Relaxed structures: HfCo4Ge6

In HfCo4Ge6, every Hf atom was replaced by Ti, V, Nb or Ta. Each began in the structure of HfCo4Ge6, and the atoms and the lattice relaxed within its symmetry.

TiCo4Ge6 (I-42m), relaxed in PBEsol (GPAW):
{"group": "I-42m", "cell": {"a": 6.074, "c": 8.495}, "sites": [["Co", "8i", 0.1851, 0.1851, 0.4269], ["Ge", "4c", 0, 0.5, 0], ["Ge", "8i", 0.1586, 0.1586, 0.7129], ["Ti", "2a", 0, 0, 0]]}

VCo4Ge6 (I-42m), spin-polarized, relaxed in PBEsol (GPAW):
{"group": "I-42m", "cell": {"a": 6.062, "c": 8.503}, "sites": [["Co", "8i", 0.1784, 0.1784, 0.4241], ["Ge", "4c", 0, 0.5, 0], ["Ge", "8i", 0.1636, 0.1636, 0.714], ["V", "2a", 0, 0, 0]]}

NbCo4Ge6 (I-42m), relaxed in PBEsol (GPAW):
{"group": "I-42m", "cell": {"a": 6.088, "c": 8.496}, "sites": [["Co", "8i", 0.1855, 0.1855, 0.4265], ["Ge", "4c", 0, 0.5, 0], ["Ge", "8i", 0.1582, 0.1582, 0.7126], ["Nb", "2a", 0, 0, 0]]}

TaCo4Ge6 (I-42m), relaxed in PBEsol (GPAW):
{"group": "I-42m", "cell": {"a": 6.089, "c": 8.501}, "sites": [["Co", "8i", 0.1893, 0.1893, 0.4284], ["Ge", "4c", 0, 0.5, 0], ["Ge", "8i", 0.1558, 0.1558, 0.7124], ["Ta", "2a", 0, 0, 0]]}

TaCo4Ge6 (I-42m), held on the lattice of HfCo4Ge6, relaxed in r2SCAN (VASP):
{"group": "I-42m", "cell": {"a": 6.138, "c": 8.525}, "sites": [["Co", "8i", 0.1935, 0.1935, 0.429], ["Ge", "4c", 0, 0.5, 0], ["Ge", "8i", 0.1514, 0.1514, 0.7114], ["Ta", "2a", 0, 0, 0]]}

TaCo4Ge6 (I-42m), held on the lattice of HfCo4Ge6, relaxed in PBEsol (GPAW):
{"group": "I-42m", "cell": {"a": 6.118, "c": 8.531}, "sites": [["Co", "8i", 0.19, 0.19, 0.4287], ["Ge", "4c", 0, 0.5, 0], ["Ge", "8i", 0.1551, 0.1551, 0.7124], ["Ta", "2a", 0, 0, 0]]}
